Relaxed structures: Pt3NiSi4

Biaxial strain was applied to Pt3NiSi4 in the (001) plane. Positive strain is tensile. Indices refer to the conventional cell of the ordered crystal (Pm). The atoms and the rest of the lattice relaxed, so that the only stress is the imposed one.

Pt3NiSi4 (Pm), -2% biaxial strain in the (001) plane, relaxed in PBEsol (VASP):
{"group": "Pm", "cell": {"a": 5.352, "b": 3.456, "c": 6.001, "beta": 90.28}, "sites": [["Ni", "1a", 0.5047, 0, 0.3047], ["Pt", "1a", 0.0059, 0, 0.1972], ["Pt", "1b", 0.4974, 0.5, 0.6822], ["Pt", "1b", 0.9995, 0.5, 0.8089], ["Si", "1a", 0.1845, 0, 0.5717], ["Si", "1a", 0.6666, 0, 0.9339], ["Si", "1b", 0.3337, 0.5, 0.0914], ["Si", "1b", 0.8078, 0.5, 0.41]]}

Pt3NiSi4 (Pm), -1% biaxial strain in the (001) plane, relaxed in PBEsol (VASP):
{"group": "Pm", "cell": {"a": 5.407, "b": 3.491, "c": 5.937, "beta": 90.25}, "sites": [["Ni", "1a", 0.5037, 0, 0.3046], ["Pt", "1a", 0.005, 0, 0.1969], ["Pt", "1b", 0.0001, 0.5, 0.8086], ["Pt", "1b", 0.4978, 0.5, 0.6818], ["Si", "1a", 0.1852, 0, 0.5738], ["Si", "1a", 0.6666, 0, 0.9319], ["Si", "1b", 0.3327, 0.5, 0.0932], ["Si", "1b", 0.809, 0.5, 0.409]]}

Pt3NiSi4 (Pm), +1% biaxial strain in the (001) plane, relaxed in PBEsol (VASP):
{"group": "Pm", "cell": {"a": 5.516, "b": 3.562, "c": 5.819, "beta": 90.21}, "sites": [["Ni", "1a", 0.501, 0, 0.3041], ["Pt", "1a", 0.0025, 0, 0.1966], ["Pt", "1b", 0.0019, 0.5, 0.8084], ["Pt", "1b", 0.4988, 0.5, 0.6808], ["Si", "1a", 0.1866, 0, 0.578], ["Si", "1a", 0.6664, 0, 0.928], ["Si", "1b", 0.3312, 0.5, 0.0968], ["Si", "1b", 0.8118, 0.5, 0.4073]]}

Pt3NiSi4 (Pm), +2% biaxial strain in the (001) plane, relaxed in PBEsol (VASP):
{"group": "Pm", "cell": {"a": 5.571, "b": 3.597, "c": 5.763, "beta": 90.19}, "sites": [["Ni", "1a", 0.4992, 0, 0.3036], ["Pt", "1a", 0.0008, 0, 0.1967], ["Pt", "1b", 0.0031, 0.5, 0.8085], ["Pt", "1b", 0.4996, 0.5, 0.68], ["Si", "1a", 0.1871, 0, 0.58], ["Si", "1a", 0.6661, 0, 0.926], ["Si", "1b", 0.3306, 0.5, 0.0984], ["Si", "1b", 0.8134, 0.5, 0.4067]]}

Pt3NiSi4 (Pm), +2% biaxial strain in the (001) plane, other dimensions held, relaxed in PBEsol (VASP):
{"group": "Pm", "cell": {"a": 5.571, "b": 3.597, "c": 5.877, "beta": 90.23}, "sites": [["Ni", "1a", 0.4981, 0, 0.302], ["Pt", "1a", 0.9996, 0, 0.1984], ["Pt", "1b", 0.0046, 0.5, 0.8078], ["Pt", "1b", 0.5014, 0.5, 0.6818], ["Si", "1a", 0.1883, 0, 0.5783], ["Si", "1a", 0.6679, 0, 0.9275], ["Si", "1b", 0.3285, 0.5, 0.096], ["Si", "1b", 0.8116, 0.5, 0.4082]]}
